Relaxed structures: Ti3MoSi4C8

Hydrostatic pressure was applied to Ti3MoSi4C8. The atoms and the lattice relaxed at each pressure.

Ti3MoSi4C8 (R3m), relaxed in PBEsol (Quantum ESPRESSO):
{"group": "R3m", "cell": {"a": 3.148, "c": 64.501}, "sites": [["C", "3a", 0, 0, 0.0334], ["C", "3a", 0, 0, 0.1565], ["C", "3a", 0, 0, 0.278], ["C", "3a", 0, 0, 0.451], ["C", "3a", 0, 0, 0.5285], ["C", "3a", 0, 0, 0.6559], ["C", "3a", 0, 0, 0.7385], ["C", "3a", 0, 0, 0.9062], ["Mo", "3a", 0, 0, 0.4187], ["Si", "3a", 0, 0, 0.127], ["Si", "3a", 0, 0, 0.2486], ["Si", "3a", 0, 0, 0.4994], ["Si", "3a", 0, 0, 0.7082], ["Ti", "3a", 0, 0, 0.0008], ["Ti", "3a", 0, 0, 0.6242], ["Ti", "3a", 0, 0, 0.8742]]}

Ti3MoSi4C8 (R3m), at 1.5 GPa, relaxed in r2SCAN (VASP):
{"group": "R3m", "cell": {"a": 3.155, "c": 64.56}, "sites": [["C", "3a", 0, 0, 0.0938], ["C", "3a", 0, 0, 0.2615], ["C", "3a", 0, 0, 0.3442], ["C", "3a", 0, 0, 0.4716], ["C", "3a", 0, 0, 0.5487], ["C", "3a", 0, 0, 0.7221], ["C", "3a", 0, 0, 0.8434], ["C", "3a", 0, 0, 0.9665], ["Mo", "3a", 0, 0, 0.5813], ["Si", "3a", 0, 0, 0.2917], ["Si", "3a", 0, 0, 0.5007], ["Si", "3a", 0, 0, 0.7514], ["Si", "3a", 0, 0, 0.8729], ["Ti", "3a", 0, 0, 0.1259], ["Ti", "3a", 0, 0, 0.3761], ["Ti", "3a", 0, 0, 0.9992]]}

Ti3MoSi4C8 (R3m), at 1.5 GPa, relaxed in PBEsol (Quantum ESPRESSO):
{"group": "R3m", "cell": {"a": 3.14, "c": 64.346}, "sites": [["C", "3a", 0, 0, 0.0937], ["C", "3a", 0, 0, 0.2615], ["C", "3a", 0, 0, 0.3441], ["C", "3a", 0, 0, 0.4715], ["C", "3a", 0, 0, 0.549], ["C", "3a", 0, 0, 0.722], ["C", "3a", 0, 0, 0.8435], ["C", "3a", 0, 0, 0.9666], ["Mo", "3a", 0, 0, 0.5813], ["Si", "3a", 0, 0, 0.2918], ["Si", "3a", 0, 0, 0.5007], ["Si", "3a", 0, 0, 0.7514], ["Si", "3a", 0, 0, 0.873], ["Ti", "3a", 0, 0, 0.1258], ["Ti", "3a", 0, 0, 0.3758], ["Ti", "3a", 0, 0, 0.9992]]}

Ti3MoSi4C8 (R3m), at 3 GPa, relaxed in r2SCAN (VASP):
{"group": "R3m", "cell": {"a": 3.147, "c": 64.414}, "sites": [["C", "3a", 0, 0, 0.0335], ["C", "3a", 0, 0, 0.1566], ["C", "3a", 0, 0, 0.2779], ["C", "3a", 0, 0, 0.4513], ["C", "3a", 0, 0, 0.5284], ["C", "3a", 0, 0, 0.6558], ["C", "3a", 0, 0, 0.7384], ["C", "3a", 0, 0, 0.9063], ["Mo", "3a", 0, 0, 0.4187], ["Si", "3a", 0, 0, 0.1271], ["Si", "3a", 0, 0, 0.2486], ["Si", "3a", 0, 0, 0.4993], ["Si", "3a", 0, 0, 0.7083], ["Ti", "3a", 0, 0, 0.0008], ["Ti", "3a", 0, 0, 0.624], ["Ti", "3a", 0, 0, 0.8741]]}

Ti3MoSi4C8 (R3m), at 3 GPa, relaxed in PBEsol (Quantum ESPRESSO):
{"group": "R3m", "cell": {"a": 3.132, "c": 64.197}, "sites": [["C", "3a", 0, 0, 0.0937], ["C", "3a", 0, 0, 0.2616], ["C", "3a", 0, 0, 0.3441], ["C", "3a", 0, 0, 0.4715], ["C", "3a", 0, 0, 0.5489], ["C", "3a", 0, 0, 0.722], ["C", "3a", 0, 0, 0.8435], ["C", "3a", 0, 0, 0.9666], ["Mo", "3a", 0, 0, 0.5813], ["Si", "3a", 0, 0, 0.2919], ["Si", "3a", 0, 0, 0.5007], ["Si", "3a", 0, 0, 0.7514], ["Si", "3a", 0, 0, 0.873], ["Ti", "3a", 0, 0, 0.1258], ["Ti", "3a", 0, 0, 0.3758], ["Ti", "3a", 0, 0, 0.9992]]}

Ti3MoSi4C8 (R3m), at 6 GPa, relaxed in r2SCAN (VASP):
{"group": "R3m", "cell": {"a": 3.132, "c": 64.127}, "sites": [["C", "3a", 0, 0, 0.0937], ["C", "3a", 0, 0, 0.2616], ["C", "3a", 0, 0, 0.3442], ["C", "3a", 0, 0, 0.4716], ["C", "3a", 0, 0, 0.5487], ["C", "3a", 0, 0, 0.7222], ["C", "3a", 0, 0, 0.8434], ["C", "3a", 0, 0, 0.9665], ["Mo", "3a", 0, 0, 0.5813], ["Si", "3a", 0, 0, 0.2917], ["Si", "3a", 0, 0, 0.5007], ["Si", "3a", 0, 0, 0.7515], ["Si", "3a", 0, 0, 0.8729], ["Ti", "3a", 0, 0, 0.1259], ["Ti", "3a", 0, 0, 0.376], ["Ti", "3a", 0, 0, 0.9991]]}

Ti3MoSi4C8 (R3m), at 6 GPa, relaxed in PBEsol (Quantum ESPRESSO):
{"group": "R3m", "cell": {"a": 3.118, "c": 63.912}, "sites": [["C", "3a", 0, 0, 0.0937], ["C", "3a", 0, 0, 0.2617], ["C", "3a", 0, 0, 0.3441], ["C", "3a", 0, 0, 0.4715], ["C", "3a", 0, 0, 0.5489], ["C", "3a", 0, 0, 0.722], ["C", "3a", 0, 0, 0.8435], ["C", "3a", 0, 0, 0.9666], ["Mo", "3a", 0, 0, 0.5813], ["Si", "3a", 0, 0, 0.2919], ["Si", "3a", 0, 0, 0.5007], ["Si", "3a", 0, 0, 0.7514], ["Si", "3a", 0, 0, 0.873], ["Ti", "3a", 0, 0, 0.1257], ["Ti", "3a", 0, 0, 0.3758], ["Ti", "3a", 0, 0, 0.9991]]}
